Pb3Si2GeCl18 (R32)

Pb3Si2GeCl18 was derived from PbGeI6 (P312; itself made from BiI3 by substitution) by replacing I by Cl, then replacing 66.7% of the Ge by Si in an ordered pattern.

How was it computed?
The geometry is from PBE+D3(BJ) (VASP, 500 eV cutoff) under symmetry constraints. Single-point runs followed with the hybrid HSE06@PBE (GPAW). Values from the machine-learned potential MACE-MPA-0+D3(BJ) follow a separate relaxation.

Computing times, on virtual CPUs of a shared server
Method | k-points | One run
PBE+D3(BJ) (VASP) | 3×3×3 | not given
HSE06@PBE (GPAW) | 2×2×2 | 4.4 min on 8 CPUs
MACE-MPA-0+D3(BJ) | n/a | under 1 s on 1 CPU
One run is the wall time to compute the 24-atom cell from scratch, at fixed geometry with those k-points, plus any analysis of its bands, orbitals and charges, which differs between methods.

A machine-learned potential finds that this structure, once disturbed, distorts and gains at least 16 meV per atom. Spin-orbit coupling is left out of the properties listed below, though the crystal holds Pb.

Where are the atoms?
data_Pb3Si2GeCl18
_symmetry_space_group_name_H-M 'R32'
_symmetry_Int_Tables_number 155
_cell_length_a 11.773
_cell_length_b 11.773
_cell_length_c 17.904
_cell_angle_alpha 90
_cell_angle_beta 90
_cell_angle_gamma 120
loop_
_atom_site_label
_atom_site_fract_x
_atom_site_fract_y
_atom_site_fract_z
Si1 0 0 0.3339
Ge1 0 0 0
Cl1 0.0931 0.1768 0.4077
Cl2 0.1768 0.0928 0.26
Cl3 0.0971 0.1846 0.0769
Pb1 0 0.3352 0

What does the calculation predict?
Property | PBE+D3(BJ) | HSE06@PBE | MACE-MPA-0+D3(BJ)
Band gap (eV) | 2.22 | 3.22 | n/a
Formation energy (eV/atom) | −1.094 | n/a | −1.196
Volume per atom (Å³) | 29.85 | n/a | 31.18
Harmonic-mean electron mass (m_e) | 3.836 | n/a | n/a

In PBE+D3(BJ) the gap is indirect; the valence edge is mainly Cl p; the conduction edge is mainly Cl p and Ge s.

What is known of its stability?
At 0 K, MACE-MPA-0+D3(BJ) finds it unstable, with imaginary vibration at the zone centre (down to 36i cm⁻¹).